Relaxed structures: Fe3O4

In Fe3O4, one Fe atom in 12 (4-fold site) was replaced by Mn, Ni or Ga. All runs used one cell of 28 atoms, in which the atoms and the lattice relaxed.

Fe3O4 (I41/amd), spin-polarized, not the ground state, relaxed in PBE (VASP):
{"group": "I4_1/amd", "origin": 2, "cell": {"a": 6.022, "c": 8.52}, "sites": [["Fe", "4b", 0, 0.25, 0.375], ["Fe", "8c", 0, 0, 0], ["O", "16h", 0, 0.0124, 0.7562]]}

Mn substituting for Fe (4-fold site) in Fe3O4 (I41/amd), 1 in 12, spin-polarized, not the ground state, relaxed in PBE (VASP):
{"group": "P-4m2", "cell": {"a": 6.02, "c": 8.407}, "sites": [["Fe", "1b", 0.5, 0.5, 0], ["Fe", "2g", 0, 0.5, 0.2527], ["Fe", "4j", 0, 0.2491, 0.877], ["Fe", "4k", 0.25, 0.5, 0.626], ["Mn", "1d", 0, 0, 0.5], ["O", "4j", 0, 0.2378, 0.121], ["O", "4j", 0, 0.256, 0.6224], ["O", "4k", 0.2378, 0.5, 0.8653], ["O", "4k", 0.2631, 0.5, 0.3829]]}

Ni substituting for Fe (4-fold site) in Fe3O4 (I41/amd), 1 in 12, spin-polarized, not the ground state, relaxed in PBE (VASP) (doubtful):
{"group": "P-4m2", "cell": {"a": 5.986, "c": 8.453}, "sites": [["Fe", "1b", 0.5, 0.5, 0], ["Fe", "2g", 0, 0.5, 0.2507], ["Fe", "4j", 0, 0.2491, 0.8725], ["Fe", "4k", 0.2475, 0.5, 0.6237], ["Ni", "1d", 0, 0, 0.5], ["O", "4j", 0, 0.238, 0.1185], ["O", "4j", 0, 0.2618, 0.629], ["O", "4k", 0.2374, 0.5, 0.8665], ["O", "4k", 0.2631, 0.5, 0.3811]]}

Ga substituting for Fe (4-fold site) in Fe3O4 (I41/amd), 1 in 12, spin-polarized, not the ground state, relaxed in PBE (VASP):
{"group": "P-4m2", "cell": {"a": 6.015, "c": 8.535}, "sites": [["Fe", "1b", 0.5, 0.5, 0], ["Fe", "2g", 0, 0.5, 0.2486], ["Fe", "4j", 0, 0.2496, 0.8747], ["Fe", "4k", 0.2514, 0.5, 0.6238], ["Ga", "1d", 0, 0, 0.5], ["O", "4j", 0, 0.2365, 0.1193], ["O", "4j", 0, 0.2582, 0.6279], ["O", "4k", 0.2365, 0.5, 0.8673], ["O", "4k", 0.261, 0.5, 0.381]]}
